Relaxed structures: Hf4PdGa

In Hf4PdGa, every Pd atom was replaced by Zn, Ag or Au. Each began in the structure of Hf4PdGa, and the atoms and the lattice relaxed within its symmetry.

Hf4PdGa (I422), relaxed in PBEsol (our DFT code):
{"group": "I422", "cell": {"a": 6.644, "c": 5.181}, "sites": [["Ga", "2b", 0, 0, 0.5], ["Hf", "8j", 0.1551, 0.3449, 0.75], ["Pd", "2a", 0, 0, 0]]}

Hf4PdGa (I422), relaxed in vdW-DF3-opt2 (Quantum ESPRESSO):
{"group": "I422", "cell": {"a": 6.647, "c": 5.209}, "sites": [["Ga", "2b", 0, 0, 0.5], ["Hf", "8j", 0.1548, 0.3452, 0.75], ["Pd", "2a", 0, 0, 0]]}

Hf4PdGa (I422), relaxed in AM05 (VASP):
{"group": "I422", "cell": {"a": 6.629, "c": 5.18}, "sites": [["Ga", "2b", 0, 0, 0.5], ["Hf", "8j", 0.1553, 0.3447, 0.75], ["Pd", "2a", 0, 0, 0]]}

Hf4PdGa (I422), relaxed in revTPSS (VASP):
{"group": "I422", "cell": {"a": 6.634, "c": 5.192}, "sites": [["Ga", "2b", 0, 0, 0.5], ["Hf", "8j", 0.1554, 0.3446, 0.75], ["Pd", "2a", 0, 0, 0]]}

Hf4PdGa (I422), relaxed in HISS (our DFT code):
{"group": "I422", "cell": {"a": 6.66, "c": 5.35}, "sites": [["Ga", "2b", 0, 0, 0.5], ["Hf", "8j", 0.1569, 0.3431, 0.75], ["Pd", "2a", 0, 0, 0]]}

Hf4PdGa (I422), relaxed in HSE06 (our DFT code):
{"group": "I422", "cell": {"a": 6.672, "c": 5.342}, "sites": [["Ga", "2b", 0, 0, 0.5], ["Hf", "8j", 0.1565, 0.3435, 0.75], ["Pd", "2a", 0, 0, 0]]}

Hf4ZnGa (I422), relaxed in PBEsol (our DFT code):
{"group": "I422", "cell": {"a": 6.767, "c": 4.953}, "sites": [["Ga", "2b", 0, 0, 0.5], ["Hf", "8j", 0.1516, 0.3484, 0.75], ["Zn", "2a", 0, 0, 0]]}

Hf4ZnGa (I422), relaxed in AM05 (VASP):
{"group": "I422", "cell": {"a": 6.758, "c": 4.953}, "sites": [["Ga", "2b", 0, 0, 0.5], ["Hf", "8j", 0.1516, 0.3484, 0.75], ["Zn", "2a", 0, 0, 0]]}

Hf4ZnGa (I422), relaxed in revTPSS (VASP):
{"group": "I422", "cell": {"a": 6.746, "c": 4.947}, "sites": [["Ga", "2b", 0, 0, 0.5], ["Hf", "8j", 0.1519, 0.3481, 0.75], ["Zn", "2a", 0, 0, 0]]}

Hf4ZnGa (I422), relaxed in HSE06 (our DFT code):
{"group": "I422", "cell": {"a": 6.894, "c": 5.0}, "sites": [["Ga", "2b", 0, 0, 0.5], ["Hf", "8j", 0.1501, 0.3499, 0.75], ["Zn", "2a", 0, 0, 0]]}

Hf4AgGa (I422), relaxed in PBEsol (our DFT code):
{"group": "I422", "cell": {"a": 6.818, "c": 5.047}, "sites": [["Ag", "2a", 0, 0, 0], ["Ga", "2b", 0, 0, 0.5], ["Hf", "8j", 0.1509, 0.3491, 0.75]]}

Hf4AgGa (I422), relaxed in AM05 (VASP):
{"group": "I422", "cell": {"a": 6.801, "c": 5.047}, "sites": [["Ag", "2a", 0, 0, 0], ["Ga", "2b", 0, 0, 0.5], ["Hf", "8j", 0.1511, 0.3489, 0.75]]}

Hf4AgGa (I422), relaxed in revTPSS (VASP):
{"group": "I422", "cell": {"a": 6.805, "c": 5.06}, "sites": [["Ag", "2a", 0, 0, 0], ["Ga", "2b", 0, 0, 0.5], ["Hf", "8j", 0.1512, 0.3488, 0.75]]}

Hf4AgGa (I422), relaxed in HSE06 (our DFT code):
{"group": "I422", "cell": {"a": 6.907, "c": 5.128}, "sites": [["Ag", "2a", 0, 0, 0], ["Ga", "2b", 0, 0, 0.5], ["Hf", "8j", 0.1501, 0.3499, 0.75]]}

Hf4AuGa (I422), relaxed in PBEsol (our DFT code):
{"group": "I422", "cell": {"a": 6.701, "c": 5.234}, "sites": [["Au", "2a", 0, 0, 0], ["Ga", "2b", 0, 0, 0.5], ["Hf", "8j", 0.1533, 0.3467, 0.75]]}

Hf4AuGa (I422), relaxed in vdW-DF3-opt2 (Quantum ESPRESSO):
{"group": "I422", "cell": {"a": 6.704, "c": 5.261}, "sites": [["Au", "2a", 0, 0, 0], ["Ga", "2b", 0, 0, 0.5], ["Hf", "8j", 0.1529, 0.3471, 0.75]]}

Hf4AuGa (I422), relaxed in AM05 (VASP):
{"group": "I422", "cell": {"a": 6.682, "c": 5.232}, "sites": [["Au", "2a", 0, 0, 0], ["Ga", "2b", 0, 0, 0.5], ["Hf", "8j", 0.1536, 0.3464, 0.75]]}

Hf4AuGa (I422), relaxed in revTPSS (VASP):
{"group": "I422", "cell": {"a": 6.69, "c": 5.244}, "sites": [["Au", "2a", 0, 0, 0], ["Ga", "2b", 0, 0, 0.5], ["Hf", "8j", 0.1537, 0.3463, 0.75]]}

Hf4AuGa (I422), relaxed in HISS (our DFT code):
{"group": "I422", "cell": {"a": 6.784, "c": 5.288}, "sites": [["Au", "2a", 0, 0, 0], ["Ga", "2b", 0, 0, 0.5], ["Hf", "8j", 0.1536, 0.3464, 0.75]]}

Hf4AuGa (I422), relaxed in HSE06 (our DFT code):
{"group": "I422", "cell": {"a": 6.792, "c": 5.288}, "sites": [["Au", "2a", 0, 0, 0], ["Ga", "2b", 0, 0, 0.5], ["Hf", "8j", 0.1534, 0.3466, 0.75]]}
